Relaxed structures: TaSn3S8

In TaSn3S8, one S atom in 16 (site 1 of 4) was replaced by P, Cl or Se. All runs used one cell of 24 atoms, in which the atoms and the lattice relaxed.

TaSn3S8 (P2/m), relaxed in HSE06+D3(BJ):
{"group": "P2/m", "cell": {"a": 6.341, "b": 3.555, "c": 11.299, "beta": 90.37}, "sites": [["S", "2m", 0.3129, 0, 0.6251], ["S", "2m", 0.3342, 0, 0.1291], ["S", "2n", 0.1565, 0.5, 0.3753], ["S", "2n", 0.166, 0.5, 0.8712], ["Sn", "1a", 0, 0, 0], ["Sn", "1e", 0.5, 0.5, 0], ["Sn", "1h", 0.5, 0.5, 0.5], ["Ta", "1c", 0, 0, 0.5]]}

P substituting for S (site 1 of 4) in TaSn3S8 (P2/m), 1 in 16, relaxed in r2SCAN+D3(BJ):
24
Lattice="0 -7.1899 0 6.4111 3.5949 -0.0068 -0.0157 -3.5949 11.6293" pbc="T T T"
Sn 3.196 -1.76 0.01
Sn 3.196 1.76 0.01
Sn 0.044 0 0.062
S 2.11 -3.595 1.472
S 5.337 -1.771 1.463
S 5.337 1.771 1.463
P 2.13 0 1.551
S 0.989 -5.427 4.386
S 4.403 -3.595 4.388
S 0.989 -1.763 4.386
S 4.385 0 4.406
Ta 0.054 -3.595 5.616
Sn 3.202 -5.367 5.829
Sn 3.202 -1.823 5.829
Ta 6.335 -3.595 5.928
S 1.992 -7.19 7.214
S 5.423 -5.419 7.209
S 1.965 -3.595 7.218
S 5.423 -1.771 7.209
S 1.044 -8.975 10.132
S 1.044 -5.404 10.132
S 4.295 -3.595 10.106
S 4.265 -7.19 10.223
Sn -0.013 -7.19 11.604

P substituting for S (site 1 of 4) in TaSn3S8 (P2/m), 1 in 16, relaxed in rVV10:
24
Lattice="0 -7.3484 0 6.5584 3.6742 -0.0089 -0.0199 -3.6742 11.5448" pbc="T T T"
Sn 3.275 -1.801 0
Sn 3.275 1.801 0
Sn 0.045 0 0.061
S 2.164 -3.674 1.494
S 5.463 -1.809 1.483
S 5.463 1.809 1.483
P 2.187 0 1.573
S 0.979 -5.542 4.331
S 4.539 -3.674 4.323
S 0.979 -1.806 4.331
S 4.52 0 4.346
Ta 0.073 -3.674 5.539
Sn 3.271 -5.477 5.792
Sn 3.271 -1.872 5.792
Ta 6.452 -3.674 5.935
S 1.992 -7.348 7.2
S 5.567 -5.535 7.19
S 1.964 -3.674 7.206
S 5.567 -1.814 7.19
S 1.068 -9.173 10.014
S 1.068 -5.524 10.014
S 4.392 -3.674 9.985
S 4.361 -7.348 10.101
Sn -0.012 -7.348 11.513

P substituting for S (site 1 of 4) in TaSn3S8 (P2/m), 1 in 16, relaxed in HSE06+D3(BJ):
24
Lattice="0 -7.1046 0 6.3404 3.5523 -0.0011 -0.0057 -3.5523 11.1801" pbc="T T T"
Sn 3.152 -1.739 0.025
Sn 3.152 1.739 0.025
Sn 0.045 0 0.066
S 2.076 -3.552 1.463
S 5.276 -1.751 1.461
P 2.104 0 1.543
S 5.276 1.751 1.461
S 0.992 -5.369 4.153
S 4.345 -3.552 4.165
S 0.992 -1.736 4.153
S 4.328 0 4.184
Ta 0.054 -3.552 5.397
Sn 3.182 -5.308 5.621
Sn 3.182 -1.796 5.621
Ta 6.282 -3.552 5.663
S 1.984 -7.105 6.992
S 5.378 -5.358 6.987
S 1.955 -3.552 6.992
S 5.378 -1.747 6.987
S 1.041 -8.87 9.693
S 1.041 -5.339 9.693
S 4.251 -3.552 9.675
S 4.225 -7.105 9.797
Sn 6.331 -3.552 11.151

Cl substituting for S (site 1 of 4) in TaSn3S8 (P2/m), 1 in 16, relaxed in r2SCAN+D3(BJ):
24
Lattice="0 -7.2162 0 6.4683 3.6081 -0.0437 -0.0784 -3.6081 11.6553" pbc="T T T"
Sn 0.006 -3.608 0.05
S 5.362 -1.828 1.427
S 5.362 1.828 1.427
S 2.202 -3.608 1.458
Cl 2.185 0 1.543
S 0.966 -5.404 4.43
S 4.432 -3.608 4.399
S 0.966 -1.813 4.43
S 4.436 0 4.399
Ta -0.025 -7.216 5.793
Sn 3.196 -5.417 5.817
Sn 3.196 -1.799 5.817
Ta 6.418 0 5.828
S 1.953 -7.216 7.231
S 5.431 -5.404 7.196
S 1.959 -3.608 7.233
S 5.431 -1.813 7.196
S 4.213 -7.216 10.04
S 1.025 -9.033 10.216
S 1.025 -5.4 10.216
S 4.196 -3.608 10.189
Sn 6.283 -7.216 11.518
Sn 3.192 -8.959 11.57
Sn 3.192 -5.474 11.57

Cl substituting for S (site 1 of 4) in TaSn3S8 (P2/m), 1 in 16, relaxed in rVV10:
24
Lattice="0 -7.3924 0 6.6214 3.6962 -0.0454 -0.0845 -3.6962 11.4818" pbc="T T T"
Sn 0.006 -3.696 0.058
S 2.253 -3.696 1.49
S 5.493 -1.875 1.453
S 5.493 1.875 1.453
Cl 2.233 0 1.581
S 0.95 -5.523 4.325
S 4.582 -3.696 4.284
S 0.95 -1.869 4.325
S 4.592 0 4.292
Ta 0.027 -7.392 5.584
Sn 3.271 -5.565 5.729
Sn 3.271 -1.828 5.729
Ta 6.516 0 5.861
S 5.593 -5.524 7.128
S 5.593 -1.868 7.128
S 1.947 -7.392 7.164
S 1.96 -3.696 7.171
S 4.307 -7.392 9.836
S 1.04 -9.256 10.013
S 1.04 -5.529 10.013
S 4.29 -3.696 9.983
Sn 6.425 -7.392 11.336
Sn 3.263 -9.178 11.39
Sn 3.263 -5.607 11.39

Cl substituting for S (site 1 of 4) in TaSn3S8 (P2/m), 1 in 16, relaxed in HSE06+D3(BJ):
24
Lattice="0 -7.1299 0 6.4146 3.5649 -0.0455 -0.084 -3.5649 11.213" pbc="T T T"
Sn 0.005 -3.565 0.049
S 2.196 -3.565 1.441
S 5.299 -1.803 1.411
S 5.299 1.803 1.411
Cl 2.178 0 1.518
S 0.963 -5.345 4.211
S 4.393 -3.565 4.185
S 0.963 -1.785 4.211
S 4.397 0 4.183
Sn 3.166 -5.348 5.597
Ta -0.038 -3.565 5.621
Ta 6.372 -3.565 5.568
Sn 3.166 -1.782 5.597
S 1.935 -7.13 7.01
S 5.373 -5.345 6.979
S 1.94 -3.565 7.01
S 5.373 -1.785 6.979
S 4.165 -7.13 9.603
S 1.025 -8.921 9.783
S 1.025 -5.338 9.783
S 4.146 -3.565 9.755
Sn 3.16 -8.851 11.124
Sn 6.221 -7.13 11.07
Sn 3.16 -5.409 11.124

Se substituting for S (site 1 of 4) in TaSn3S8 (P2/m), 1 in 16, relaxed in r2SCAN+D3(BJ):
24
Lattice="0 -7.237 0 6.4211 3.6185 -0.0212 -0.0403 -3.6185 11.7623" pbc="T T T"
S 2.148 -3.619 1.431
S 5.352 -1.81 1.418
S 5.352 1.81 1.418
Se 2.144 0 1.59
S 0.972 -5.444 4.49
S 4.416 -3.619 4.464
S 0.972 -1.793 4.49
S 4.409 0 4.472
Ta 0.025 -3.618 5.788
Sn 3.19 -5.41 5.878
Sn 3.19 -1.827 5.878
Ta 6.353 -3.619 5.985
S 1.973 -7.237 7.289
S 5.4 -5.444 7.277
S 1.965 -3.619 7.294
S 5.4 -1.793 7.277
S 1.029 -9.047 10.276
S 4.239 -7.237 10.255
S 1.029 -5.427 10.276
S 4.24 -3.619 10.26
Sn -0.038 -7.237 11.742
Sn 3.177 -5.435 11.726
Sn 3.177 -1.802 11.726
Sn 6.372 0 11.718

Se substituting for S (site 1 of 4) in TaSn3S8 (P2/m), 1 in 16, relaxed in rVV10:
24
Lattice="0 -7.4063 0 6.5708 3.7032 -0.0214 -0.042 -3.7032 11.6015" pbc="T T T"
S 5.477 -1.853 1.443
S 5.477 1.853 1.443
S 2.204 -3.703 1.459
Se 2.2 0 1.628
S 0.963 -5.572 4.385
S 4.563 -3.703 4.362
S 0.963 -1.834 4.385
S 4.552 0 4.372
Ta 0.062 -3.703 5.623
Sn 3.262 -5.524 5.801
Sn 3.262 -1.883 5.801
Ta 6.459 -3.703 5.981
S 1.971 -7.406 7.229
S 5.556 -5.572 7.218
S 1.96 -3.703 7.235
S 5.556 -1.834 7.218
S 1.054 -9.259 10.09
S 4.337 -7.406 10.065
S 1.054 -5.554 10.09
S 4.337 -3.703 10.069
Sn -0.037 -7.406 11.582
Sn 3.253 -5.563 11.564
Sn 3.253 -1.843 11.564
Sn 6.521 0 11.558

Se substituting for S (site 1 of 4) in TaSn3S8 (P2/m), 1 in 16, relaxed in HSE06+D3(BJ):
24
Lattice="0 -7.1359 0 6.3579 3.5679 -0.0233 -0.0451 -3.5679 11.3287" pbc="T T T"
S 2.125 -3.568 1.425
S 5.297 -1.786 1.411
S 5.297 1.786 1.411
Se 2.121 0 1.579
S 4.358 -3.568 4.241
S 0.97 -5.363 4.271
S 0.97 -1.773 4.271
S 4.355 0 4.254
Ta 0.002 -3.568 5.617
Sn 3.157 -5.34 5.659
Ta 6.307 -3.568 5.716
Sn 3.157 -1.796 5.659
S 1.961 -7.136 7.068
S 5.334 -5.364 7.059
S 1.955 -3.568 7.078
S 5.334 -1.772 7.059
S 4.193 -7.136 9.829
S 4.197 -3.568 9.834
S 1.014 -8.92 9.852
S 1.014 -5.352 9.852
Sn -0.042 -7.136 11.315
Sn 3.141 -5.358 11.29
Sn 3.141 -1.777 11.29
Sn 6.304 0 11.283
